Relaxed structures: GeO2

The crystal structure of GeO2 was changed from rutile to Pnnm, P-3m1 or I4/m. The composition was held, and the atoms and the lattice relaxed within each structure's symmetry.

GeO2 (P42/mnm), started as rutile, relaxed in PBE+D3(BJ) (Quantum ESPRESSO):
{"group": "P4_2/mnm", "cell": {"a": 4.455, "c": 2.9}, "sites": [["Ge", "2a", 0, 0, 0], ["O", "4f", 0.1936, 0.8064, 0.5]]}

GeO2 (P-3m1), relaxed in PBE+D3(BJ) (Quantum ESPRESSO):
{"group": "P-3m1", "cell": {"a": 2.894, "c": 4.662}, "sites": [["Ge", "1b", 0, 0, 0.5], ["O", "2d", "1/3", "2/3", 0.7092]]}

GeO2 (I4/m), relaxed in PBE+D3(BJ) (Quantum ESPRESSO):
{"group": "I4/m", "cell": {"a": 9.839, "c": 2.895}, "sites": [["Ge", "8h", 0.1492, 0.6694, 0.5], ["O", "8h", 0.0426, 0.3381, 0.5], ["O", "8h", 0.1534, 0.7962, 0]]}
